Crystal record: AuAgPdSn (Ama2)

AuAgPdSn was modelled from AuCuNiSn (Ama2; itself made from Ni3Sn by substitution) by replacing Ni by Pd, then replacing Cu by Ag.

We optimised the atoms and lattice with plane-wave r2SCAN in VASP, keeping the symmetry. For comparison we relaxed it with PBEsol (VASP) and the machine-learned potential PET-OMAD-S.

Computing times, on virtual CPUs of a shared AMD EPYC server
Method | k-points | One run
r2SCAN (VASP) | 8×8×8 | 3.6 min on 12 CPUs
PBEsol (VASP) | 8×8×8 | 91 s on 8 CPUs
r2SCAN+rVV10 (VASP) | 8×8×8 | 5.6 min on 12 CPUs
TM (VASP) | 8×8×8 | 3.3 min on 16 CPUs
PET-OMAD-S | n/a | under 1 s on 1 CPU
One run is the wall time to compute the 8-atom cell from scratch, at fixed geometry with those k-points, plus any analysis of its bands, orbitals and charges, which differs between methods.

Optical values are for the mean permittivity over polarisations, from direct transitions, broadened by 0.1 eV or more, and lack excitons, local fields and phonons. They have a k-mesh of their own (12×12×12), which can leave them a few per cent off. Free electrons have Gaussian fillings of 0.2 eV here, and an assumed damping of 0.1 eV. In tests on known metals, the reflectance of orange or red light was typically 5 points off, but up to 30 in coloured ones such as copper and gold. In tests on known crystals, the index and extinction at 193 nm were typically 0.1 off, and at times 0.6. The density of states is a broadened average over interpolated bands, and can be 20% or more from the value at the Fermi level itself.

data_AuAgPdSn
_symmetry_space_group_name_H-M 'Ama2'
_symmetry_Int_Tables_number 40
_cell_length_a 4.743
_cell_length_b 10.262
_cell_length_c 5.866
_cell_angle_alpha 90
_cell_angle_beta 90
_cell_angle_gamma 90
loop_
_atom_site_label
_atom_site_fract_x
_atom_site_fract_y
_atom_site_fract_z
Pd1 0.25 0.0856 0.7422
Ag1 0.25 0.0796 0.2385
Sn1 0.25 0.3382 0.016
Au1 0.75 0.1661 0.0034

At 0 K, PET-OMAD-S finds no imaginary vibration in a supercell of 64 atoms.

Property | r2SCAN | PBEsol | PET-OMAD-S
Formation energy (eV/atom) | −0.172 | −0.224 | −0.215
Volume per atom (Å³) | 17.84 | 17.29 | 17.24
Reflectance at 589 nm (%) | 58.5 | 58.4 | n/a
Refractive index at 589 nm | 2.33 | 2.43 | n/a
Extinction coefficient at 193 nm | 1.77 | 1.84 | n/a
Bulk modulus (GPa) | n/a | n/a | 124
Density of states at E_F (states/eV per atom) | 0.37 | 0.38 | n/a

It has no band gap in r2SCAN.